Tetragonal SnZnO2 from first principles

SnZnO2 was modelled from MgZnO2 (I-42d; itself made from ZnO by substitution) by replacing Mg by Sn.

We optimised the atoms and lattice with plane-wave r2SCAN in VASP, keeping the symmetry. We then ran mBJ (VASP) on the result. For comparison we relaxed it with PBEsol (VASP) and the machine-learned potential SevenNet-0.

Computing times, on virtual CPUs of a shared Intel Xeon server
Method | k-points | One run
r2SCAN (VASP) | 11×11×11 | not given
r2SCAN (GPAW) | 11×11×11 | 9.1 min on 8 CPUs
PBEsol (VASP) | 11×11×11 | not given
mBJ (VASP) | 11×11×11 | not given
SevenNet-0 | n/a | under 1 s on 1 CPU
One run is the wall time to compute the 8-atom cell from scratch, at fixed geometry with those k-points, plus any analysis of its bands, orbitals and charges, which differs between methods.

A machine-learned potential finds that this structure, once disturbed, distorts and gains at least 156 meV per atom.

Property | r2SCAN | mBJ | PBEsol | SevenNet-0
Band gap (eV) | 0.32 | 0.64 | 0.10 | n/a
Formation energy (eV/atom) | −1.174 | n/a | −1.144 | −1.123
Volume per atom (Å³) | 15.30 | n/a | 15.15 | 15.97
Harmonic-mean electron mass (m_e) | 0.414 | 0.512 | n/a | n/a
Harmonic-mean hole mass (m_e) | 1.32 | 1.72 | n/a | n/a

In r2SCAN the gap is direct; the valence edge is mainly O p and Sn s.

At 0 K, SevenNet-0 finds it unstable, with imaginary vibration at the zone centre (down to 187i cm⁻¹).

data_SnZnO2
_symmetry_space_group_name_H-M 'I-42d'
_symmetry_Int_Tables_number 122
_cell_length_a 5.05
_cell_length_b 5.05
_cell_length_c 9.6
_cell_angle_alpha 90
_cell_angle_beta 90
_cell_angle_gamma 90
loop_
_atom_site_label
_atom_site_fract_x
_atom_site_fract_y
_atom_site_fract_z
O1 0.1919 0.25 0.125
Sn1 0 0 0.5
Zn1 0 0 0

Zn has 4 O at 1.99 Å; Sn has 4 O at 2.34 Å.